Crystal record: Sr2GaVN4 (P4mm)

The starting structure is that of SrTiN2 (P4/nmm), with Ti replaced by equal parts of Ga and V in one ordered arrangement.

The geometry is from PBEsol (VASP, 520 eV cutoff) under symmetry constraints. Values from the machine-learned potential PET-OMat-S follow a separate relaxation.

Computing times, on virtual CPUs of a shared server
Method | k-points | One run
PBEsol (VASP) | 10×10×5 | 3.3 min on 1 CPU
r2SCAN (VASP) | 10×10×5 | 4.7 min on 2 CPUs
PET-OMat-S | n/a | under 1 s on 1 CPU
One run is the wall time to compute the 8-atom cell from scratch, at fixed geometry with those k-points, plus any analysis of its bands, orbitals and charges, which differs between methods.

A machine-learned potential finds that this structure, once disturbed, distorts and gains at least 91 meV per atom. The density of states is a broadened average over interpolated bands, and can be 20% or more from the value at the Fermi level itself.

The crystal is tetragonal (P4mm). Its primitive cell in JSON:
{"lattice_angstrom": [[3.8039, 0.0, 0.0], [0.0, 3.8039, 0.0], [0.0, 0.0, 7.585]], "species": ["N", "N", "N", "N", "V", "Ga", "Sr", "Sr"], "fractional": [[0.0, 0.0, 0.8176], [0.5, 0.5, 0.154], [0.0, 0.5, 0.5198], [0.5, 0.0, 0.5198], [0.0, 0.0, 0.5932], [0.5, 0.5, 0.4014], [0.0, 0.0, 0.1656], [0.5, 0.5, 0.8285]]}

Method | Formation energy (eV/atom) | Volume per atom (Å³) | Density of states at E_F (states/eV per atom)
PBEsol | −0.894 | 13.72 | 0.09
PET-OMat-S | −0.777 | 14.32 | n/a

It has no band gap in PBEsol, and the states at the Fermi level are mainly N p and V d.

At 0 K, PET-OMat-S finds it unstable, with imaginary vibration at the zone centre (down to 218i cm⁻¹).